Relaxed structures: PTaC2

In a sheet of PTaC2, one P atom in 8 (4-fold site) was replaced by Mg, Sn or Sb. All runs used one cell of 32 atoms, in which the atoms and the in-plane lattice relaxed.

A sheet of PTaC2, relaxed in PBE (GPAW):
32
Lattice="6.3274 0 0 -3.1637 5.4797 0 0 0 22.3364" pbc="T T F"
P 0 1.827 6.499
P 3.164 1.827 6.499
P -1.582 4.566 6.499
P 1.582 4.566 6.499
C 0 0 7.314
C 3.164 0 7.314
C -1.582 2.74 7.314
C 1.582 2.74 7.314
P 0 0 9.18
P 3.164 0 9.18
P -1.582 2.74 9.18
P 1.582 2.74 9.18
C 0 1.827 9.708
C 3.164 1.827 9.708
C -1.582 4.566 9.708
C 1.582 4.566 9.708
Ta 0 1.827 12.022
Ta 3.164 1.827 12.022
Ta -1.582 4.566 12.022
Ta 1.582 4.566 12.022
C 1.582 0.913 12.918
C 4.746 0.913 12.918
C 0 3.653 12.918
C 3.164 3.653 12.918
Ta 1.582 0.913 15.03
Ta 4.746 0.913 15.03
Ta 0 3.653 15.03
Ta 3.164 3.653 15.03
C 0 1.827 15.828
C 3.164 1.827 15.828
C -1.582 4.566 15.828
C 1.582 4.566 15.828

Mg substituting for P (4-fold site) in a sheet of PTaC2, 1 in 8, relaxed in PBE (GPAW):
32
Lattice="6.4348 0 0 -3.2174 5.5727 0 0 0 22.3364" pbc="T T F"
P 0 1.869 6.471
P -1.599 4.638 6.471
P 1.599 4.638 6.471
P 3.217 1.858 6.621
C 0 0 7.068
C 3.217 0.005 7.378
C 1.613 2.784 7.378
C 4.822 2.784 7.378
Mg 0 0 9.223
P -1.521 2.837 9.254
P 1.521 2.837 9.254
P 0 5.472 9.254
C 3.217 1.858 9.812
C 0 2.05 9.854
C -1.442 4.548 9.854
C 1.442 4.548 9.854
Ta 0 1.873 12.024
Ta 3.217 1.858 12.035
Ta -1.595 4.636 12.024
Ta 1.595 4.636 12.024
C 1.609 0.929 12.849
C 4.826 0.929 12.849
C 3.217 3.715 12.849
C 0 3.715 12.912
Ta 1.594 0.92 14.969
Ta 4.841 0.92 14.969
Ta 0 3.715 15.021
Ta 3.217 3.732 14.969
C 0 1.848 15.747
C 3.217 1.858 15.66
C -1.617 4.649 15.747
C 1.617 4.649 15.747

Sn substituting for P (4-fold site) in a sheet of PTaC2, 1 in 8, relaxed in PBE (GPAW):
32
Lattice="6.4374 0 0 -3.2187 5.575 0 0 0 22.3364" pbc="T T F"
P 0 1.886 6.426
P -1.585 4.632 6.426
P 1.585 4.632 6.426
P 3.219 1.858 6.558
C 0 0 7.104
C -1.601 2.792 7.319
C 1.601 2.792 7.319
C 0 5.566 7.319
P -1.549 2.822 9.193
P 1.549 2.822 9.193
P 0 5.505 9.193
Sn 0 0 9.321
C 3.219 1.858 9.737
C 0 2.081 9.811
C -1.417 4.535 9.811
C 1.417 4.535 9.811
Ta 3.219 1.858 12.014
Ta 0 1.842 12.075
Ta -1.623 4.654 12.075
Ta 1.623 4.654 12.075
C 1.634 0.943 12.919
C 4.804 0.943 12.919
C 0 3.717 12.89
C 3.219 3.689 12.919
Ta 1.618 0.934 15.025
Ta 4.819 0.934 15.025
Ta 0 3.717 15.007
Ta 3.219 3.706 15.025
C 0 1.86 15.754
C 3.219 1.858 15.799
C -1.608 4.645 15.754
C 1.608 4.645 15.754

Sb substituting for P (4-fold site) in a sheet of PTaC2, 1 in 8, relaxed in PBE (GPAW):
32
Lattice="6.4462 0 0 -3.2231 5.5826 0 0 0 22.3364" pbc="T T F"
P 0 1.854 6.466
P 3.223 1.861 6.522
P -1.618 4.656 6.466
P 1.618 4.656 6.466
C 0 0 7.237
C -1.607 2.794 7.303
C 1.607 2.794 7.303
C 0 5.577 7.303
P -1.562 2.82 9.153
P 1.562 2.82 9.153
P 0 5.526 9.153
Sb 0 0 9.545
C 3.223 1.861 9.722
C 0 2.123 9.78
C -1.385 4.521 9.78
C 1.385 4.521 9.78
Ta 3.223 1.861 11.995
Ta 0 1.815 12.062
Ta -1.651 4.675 12.062
Ta 1.651 4.675 12.062
C 0 3.722 12.842
C 1.651 0.953 12.932
C 4.795 0.953 12.932
C 3.223 3.676 12.932
Ta 1.622 0.937 15.03
Ta 4.824 0.937 15.03
Ta 0 3.722 14.965
Ta 3.223 3.709 15.03
C 0 1.872 15.73
C -1.602 4.647 15.73
C 1.602 4.647 15.73
C 3.223 1.861 15.797
